Relaxed structures: RuCo2NiSi8

In RuCo2NiSi8, a fraction x of the Co atoms was replaced by Ir. Every composition used one cell of 12 atoms with 2 of these sites, and the atoms and the lattice relaxed.

RuCo2NiSi8 (Cmmm), relaxed in r2SCAN:
{"group": "Cmmm", "cell": {"a": 7.595, "b": 10.994, "c": 3.787}, "sites": [["Co", "4e", 0.25, 0.25, 0], ["Ni", "2c", 0, 0.5, 0.5], ["Ru", "2d", 0, 0, 0.5], ["Si", "4i", 0, 0.1351, 0], ["Si", "4i", 0, 0.3724, 0], ["Si", "8q", 0.245, 0.369, 0.5]]}

RuCoIrNiSi8 (P2/m), unstable to distortion according to a learned potential, relaxed in r2SCAN:
{"group": "P2/m", "cell": {"a": 6.683, "b": 3.839, "c": 6.855, "beta": 109.11}, "sites": [["Co", "1c", 0, 0, 0.5], ["Ir", "1d", 0.5, 0, 0], ["Ni", "1h", 0.5, 0.5, 0.5], ["Ru", "1b", 0, 0.5, 0], ["Si", "2m", 0.1137, 0, 0.8507], ["Si", "2m", 0.3675, 0, 0.6167], ["Si", "2n", 0.1218, 0.5, 0.3803], ["Si", "2n", 0.3784, 0.5, 0.1463]]}

RuCoIrNiSi8 (P2/m), unstable to distortion according to a learned potential, relaxed in PBEsol:
{"group": "P2/m", "cell": {"a": 6.68, "b": 3.838, "c": 6.861, "beta": 109.07}, "sites": [["Co", "1c", 0, 0, 0.5], ["Ir", "1d", 0.5, 0, 0], ["Ni", "1h", 0.5, 0.5, 0.5], ["Ru", "1b", 0, 0.5, 0], ["Si", "2m", 0.1138, 0, 0.851], ["Si", "2m", 0.3674, 0, 0.6167], ["Si", "2n", 0.1217, 0.5, 0.3801], ["Si", "2n", 0.3782, 0.5, 0.1462]]}

RuIr2NiSi8 (Cmmm), relaxed in PBEsol:
{"group": "Cmmm", "cell": {"a": 7.938, "b": 11.237, "c": 3.922}, "sites": [["Ir", "4e", 0.25, 0.25, 0], ["Ni", "2c", 0, 0.5, 0.5], ["Ru", "2d", 0, 0, 0.5], ["Si", "4i", 0, 0.1242, 0], ["Si", "4i", 0, 0.3806, 0], ["Si", "8q", 0.2437, 0.3815, 0.5]]}
